Trigonal PbZn2I6 from first principles

PbZn2I6 was built from PbCd2I6 (R3m; itself made from CdI2 by substitution) by replacing Cd by Zn.

How was it computed?
Structure relaxed by PBE+D3(BJ) in the program VASP. Relaxed separately: the machine-learned potential MACE-MPA-0+D3(BJ).

Computing times, on virtual CPUs of a shared server
Method | k-points | One run
PBE+D3(BJ) (VASP) | 6×6×6 | 3.2 min on 2 CPUs
MACE-MPA-0+D3(BJ) | n/a | under 1 s on 1 CPU
One run is the wall time to compute the 9-atom cell from scratch, at fixed geometry with those k-points, plus any analysis of its bands, orbitals and charges, which differs between methods.

Spin-orbit coupling is left out of the properties listed below, though the crystal holds I and Pb. The formation energy's elemental references include the I2 molecule.

Where are the atoms?
The crystal is trigonal (R3m). Its primitive cell in POSCAR format:
PbZn2I6
1.0
-4.1482 0 0
2.0741 -3.5924 0
2.0741 1.1975 20.7122
Zn I Pb
2 6 1
Direct
0.005 0.0025 0.0076
0.8839 0.442 0.3259
0.2872 0.6436 0.9308
0.7229 0.3615 0.0844
0.7098 0.8549 0.5647
0.2684 0.1342 0.4026
0.4993 0.7497 0.249
0.5123 0.2562 0.7685
0.1111 0.5555 0.6666

Zn has 6 I at 2.87 to 2.88 Å; Pb has 6 I at 3.19 Å.

What does the calculation predict?
Property | PBE+D3(BJ) | MACE-MPA-0+D3(BJ)
Band gap (eV) | 1.38 | n/a
Formation energy (eV/atom) | −0.788 | −0.825
Volume per atom (Å³) | 34.30 | 33.74
Bulk modulus (GPa) | n/a | 18
Harmonic-mean electron mass (m_e) | 0.406 | n/a

In PBE+D3(BJ) the gap is indirect; the valence edge is mainly I p; the conduction edge is mainly Zn s and I p.

What is known of its stability?
At 0 K, MACE-MPA-0+D3(BJ) finds no imaginary vibration in a supercell of 36 atoms.